Relaxed structures: GeSiCSn

In GeSiCSn, one Si atom in 8 was replaced by P or Ga. All runs used one cell of 32 atoms, in which the atoms and the lattice relaxed.

GeSiCSn (Pmc21), relaxed in r2SCAN:
{"group": "Pmc2_1", "cell": {"a": 3.743, "b": 6.481, "c": 5.981}, "sites": [["C", "2b", 0.5, 0.1179, 0.3548], ["Ge", "2a", 0, 0.3132, 0.8978], ["Si", "2b", 0.5, 0.127, 0.0317], ["Sn", "2a", 0, 0.2852, 0.4656]]}

GeSiCSn (Pmc21), relaxed in PBEsol:
{"group": "Pmc2_1", "cell": {"a": 3.733, "b": 6.477, "c": 5.961}, "sites": [["C", "2b", 0.5, 0.1167, 0.3549], ["Ge", "2a", 0, 0.3146, 0.8983], ["Si", "2b", 0.5, 0.1264, 0.0327], ["Sn", "2a", 0, 0.2832, 0.4641]]}

GeSiCSn (Pmc21), relaxed in HSE06:
{"group": "Pmc2_1", "cell": {"a": 3.736, "b": 6.462, "c": 5.971}, "sites": [["C", "2b", 0.5, 0.1181, 0.3554], ["Ge", "2a", 0, 0.3144, 0.8974], ["Si", "2b", 0.5, 0.1273, 0.0322], ["Sn", "2a", 0, 0.2833, 0.4649]]}

P substituting for Si in GeSiCSn (Pmc21), 1 in 8, relaxed in r2SCAN:
32
Lattice="0 6.5392 5.9267 0 -6.5416 5.9292 7.5051 -0.0012 5.9279" pbc="T T T"
Si 1.876 -0.795 2.768
Sn 0.01 1.868 3.185
Ge 0.007 -2.022 3.539
C 1.876 0.779 3.824
Si 5.622 0.79 5.726
Si 1.876 0.828 5.753
Sn 0.026 -1.855 6.136
Sn 3.726 -1.855 6.136
Ge 0.005 -4.528 6.507
Ge 3.763 2.034 6.544
C 1.876 5.798 6.736
C 5.62 -0.785 6.774
C 1.876 -0.748 6.814
Si 1.876 -0.83 8.746
Si 5.63 -0.82 8.697
Sn 3.742 -4.674 9.114
Sn 3.766 1.878 9.138
Ge 3.764 -2.043 9.475
Ge 3.745 4.517 9.466
C 5.614 -5.773 9.736
C 5.643 0.768 9.735
C 1.876 0.771 9.82
P 1.876 0.809 11.696
Si 5.635 0.789 11.654
Sn 3.772 -1.884 12.062
Sn 7.486 4.656 12.061
Ge 3.747 2.012 12.434
Ge 7.494 2.032 12.472
C 5.638 -0.786 12.702
Si 5.628 -0.821 14.625
Sn 7.492 1.877 15.066
Ge 7.493 -2.044 15.403

P substituting for Si in GeSiCSn (Pmc21), 1 in 8, relaxed in PBEsol:
32
Lattice="0 6.516 5.9102 0 -6.5195 5.9141 7.494 -0.0018 5.9121" pbc="T T T"
Si 1.874 -0.793 2.751
Sn 0.01 1.847 3.182
Ge 0.008 -2.027 3.526
C 1.874 0.771 3.813
Si 1.874 0.824 5.733
Si 5.611 0.786 5.706
Sn 0.028 -1.837 6.125
Sn 3.719 -1.837 6.125
Ge 0 -4.503 6.489
Ge 3.756 2.036 6.524
C 5.609 -0.781 6.755
C 1.874 -0.741 6.8
Si 1.874 -0.825 8.722
Si 5.621 -0.82 8.669
Sn 3.737 -4.672 9.097
Sn 3.758 1.854 9.12
Ge 3.759 -2.047 9.448
Ge 3.739 4.489 9.436
C 5.605 -5.758 9.71
C 5.636 0.76 9.708
C 1.874 0.764 9.802
Si 5.63 0.785 11.618
P 1.874 0.814 11.664
Sn 3.764 -1.863 12.036
Sn 7.477 4.655 12.034
Ge 3.747 2.013 12.399
Ge 7.485 2.034 12.436
C 1.874 -0.733 12.629
C 5.632 -0.783 12.667
Si 5.62 -0.821 14.581
Sn 7.483 1.853 15.032
Ge 7.482 -2.048 15.36

P substituting for Si in GeSiCSn (Pmc21), 1 in 8, relaxed in HSE06:
32
Lattice="0 6.5117 5.9181 0 -6.515 5.9217 7.497 -0.0016 5.9199" pbc="T T T"
Si 1.874 -0.793 2.757
Sn 0.01 1.848 3.186
Ge 0.008 -2.022 3.537
C 1.874 0.777 3.815
Si 1.874 0.823 5.741
Si 5.616 0.787 5.715
Sn 0.027 -1.837 6.13
Sn 3.722 -1.837 6.13
Ge 0.004 -4.504 6.504
Ge 3.758 2.031 6.536
C 1.874 -0.75 6.804
C 5.612 -0.787 6.761
Si 1.874 -0.826 8.733
Si 5.623 -0.818 8.681
Sn 3.738 -4.667 9.108
Sn 3.761 1.856 9.127
Ge 3.76 -2.041 9.466
Ge 3.741 4.49 9.455
C 5.609 -5.746 9.721
C 5.637 0.767 9.719
C 1.874 0.773 9.81
Si 5.63 0.785 11.635
P 1.874 0.813 11.678
Sn 3.766 -1.864 12.049
Sn 7.479 4.65 12.047
Ge 3.745 2.008 12.422
Ge 7.488 2.029 12.456
C 1.874 -0.74 12.642
C 5.633 -0.789 12.681
Si 5.622 -0.82 14.601
Sn 7.485 1.855 15.047
Ge 7.486 -2.043 15.386

Ga substituting for Si in GeSiCSn (Pmc21), 1 in 8, relaxed in r2SCAN:
32
Lattice="0 6.5314 6.0188 0 -6.5367 6.0247 7.414 -0.0027 6.0218" pbc="T T T"
Si 1.854 -0.852 2.853
C 1.854 0.751 3.89
Si 1.854 0.806 5.814
Si 5.576 0.816 5.824
Sn 3.736 -1.867 6.235
Sn 0.019 4.66 6.235
Ge 3.721 2.053 6.627
C 1.854 -0.778 6.859
C 5.583 -0.748 6.908
C 1.854 5.672 6.977
Si 1.854 -0.81 8.779
Si 5.562 -0.817 8.84
Sn 3.714 -4.664 9.249
Sn 0.006 1.868 9.214
Sn 3.701 1.868 9.214
Sn 7.407 1.87 9.246
Ge 7.397 -2.068 9.679
Ge 0.015 -2.046 9.66
Ge 3.692 -2.046 9.66
Ge 3.724 4.466 9.676
C 1.854 0.77 9.78
C 5.572 -5.778 9.92
C 5.549 0.756 9.917
Ga 1.854 0.793 11.819
Si 5.545 0.814 11.846
Sn 3.688 -1.877 12.259
Sn 7.385 -1.87 12.257
Ge 7.4 2.05 12.649
Ge 7.393 -4.444 12.696
Ge 3.728 2.09 12.693
C 5.538 -0.751 12.929
Si 5.559 -0.819 14.862

Ga substituting for Si in GeSiCSn (Pmc21), 1 in 8, relaxed in PBEsol:
32
Lattice="0 6.5211 6.0039 0 -6.5258 6.009 7.389 -0.0024 6.0064" pbc="T T T"
Si 1.847 -0.85 2.844
C 1.847 0.745 3.881
Si 1.847 0.809 5.795
Si 5.56 0.817 5.805
Sn 3.724 -1.849 6.226
Sn 0.016 4.664 6.225
Ge 3.71 2.06 6.608
C 1.847 -0.768 6.84
C 5.566 -0.738 6.891
C 1.847 5.671 6.958
Si 1.847 -0.811 8.751
Si 5.543 -0.815 8.813
Sn 3.702 -4.67 9.233
Sn 0.004 1.853 9.196
Sn 3.691 1.853 9.196
Sn 7.381 1.853 9.23
Ge 0.014 -2.053 9.633
Ge 3.68 -2.053 9.633
Ge 7.371 -2.074 9.654
Ge 3.713 4.449 9.651
C 1.847 0.763 9.756
C 5.554 -5.775 9.895
C 5.529 0.749 9.892
Ga 1.847 0.783 11.779
Si 5.523 0.815 11.812
Sn 3.678 -1.861 12.234
Sn 7.359 -1.852 12.233
Ge 7.373 2.058 12.615
Ge 7.376 -4.427 12.662
Ge 3.707 2.097 12.66
C 5.518 -0.741 12.897
Si 5.54 -0.818 14.819

Ga substituting for Si in GeSiCSn (Pmc21), 1 in 8, relaxed in HSE06:
32
Lattice="0 6.5228 6.01 0 -6.5264 6.014 7.3963 -0.0018 6.012" pbc="T T T"
Si 1.849 -0.851 2.847
C 1.849 0.752 3.881
Si 1.849 0.806 5.801
Si 5.565 0.814 5.81
Sn 3.728 -1.851 6.228
Sn 0.017 4.662 6.23
Ge 3.715 2.058 6.62
C 1.849 -0.776 6.843
C 5.57 -0.747 6.893
C 1.849 5.661 6.964
Si 1.849 -0.808 8.76
Si 5.549 -0.814 8.822
Sn 3.705 -4.665 9.241
Sn 0.004 1.858 9.205
Sn 3.694 1.858 9.205
Sn 7.389 1.859 9.239
Ge 0.015 -2.048 9.646
Ge 3.683 -2.048 9.646
Ge 7.379 -2.07 9.665
Ge 3.716 4.454 9.663
C 1.849 0.77 9.757
C 5.559 -5.767 9.899
C 5.535 0.757 9.897
Ga 1.849 0.784 11.79
Si 5.529 0.812 11.822
Sn 3.681 -1.865 12.244
Sn 7.367 -1.852 12.24
Ge 7.38 2.056 12.632
Ge 7.376 -4.424 12.681
Ge 3.719 2.101 12.679
C 5.524 -0.748 12.905
Si 5.546 -0.816 14.834
